Relaxed structures: CuCrO2

In CuCrO2, every Cr atom was replaced by Al, In or La. Each began in the structure of CuCrO2, and the atoms and the lattice relaxed within its symmetry.

CuCrO2 (C2/m), spin-polarized, relaxed in PBEsol (GPAW):
{"group": "C2/m", "cell": {"a": 4.927, "b": 2.958, "c": 5.989, "beta": 104.98}, "sites": [["Cr", "2d", 0, 0.5, 0.5], ["Cu", "2a", 0, 0, 0], ["O", "4i", 0.1036, 0, 0.3202]]}

CuInO2 (R-3m), relaxed in PBEsol (GPAW):
{"group": "R-3m", "cell": {"a": 3.299, "c": 17.369}, "sites": [["Cu", "3a", 0, 0, 0], ["In", "3b", 0, 0, 0.5], ["O", "6c", 0, 0, 0.1058]]}

CuAlO2 (C2/m), held on the lattice of CuCrO2, relaxed in PBEsol (GPAW):
{"group": "C2/m", "cell": {"a": 4.927, "b": 2.958, "c": 5.988, "beta": 104.98}, "sites": [["Al", "2d", 0, 0.5, 0.5], ["Cu", "2a", 0, 0, 0], ["O", "4i", 0.1125, 0, 0.3298]]}
